Relaxed structures: MgGeAs2

In MgGeAs2, every Ge atom was replaced by Si or Sn. Each began in the structure of MgGeAs2, and the atoms and the lattice relaxed within its symmetry.

MgGeAs2 (I-42d), relaxed in vdW-DF (SIESTA):
{"group": "I-42d", "cell": {"a": 6.118, "c": 11.654}, "sites": [["As", "8d", 0.2323, 0.75, 0.125], ["Ge", "4a", 0, 0, 0], ["Mg", "4b", 0, 0, 0.5]]}

MgSnAs2 (I-42d), relaxed in vdW-DF (SIESTA):
{"group": "I-42d", "cell": {"a": 6.255, "c": 12.383}, "sites": [["As", "8d", 0.2449, 0.75, 0.625], ["Mg", "4b", 0, 0, 0.5], ["Sn", "4a", 0, 0, 0]]}

MgSnAs2 (I-42d), held on the lattice of MgGeAs2, relaxed in r2SCAN (VASP):
{"group": "I-42d", "cell": {"a": 5.957, "c": 11.111}, "sites": [["As", "8d", 0.2462, 0.75, 0.625], ["Mg", "4b", 0, 0, 0.5], ["Sn", "4a", 0, 0, 0]]}

MgSnAs2 (I-42d), held on the lattice of MgGeAs2, relaxed in PBEsol (GPAW):
{"group": "I-42d", "cell": {"a": 5.974, "c": 11.062}, "sites": [["As", "8d", 0.2466, 0.75, 0.625], ["Mg", "4b", 0, 0, 0.5], ["Sn", "4a", 0, 0, 0]]}
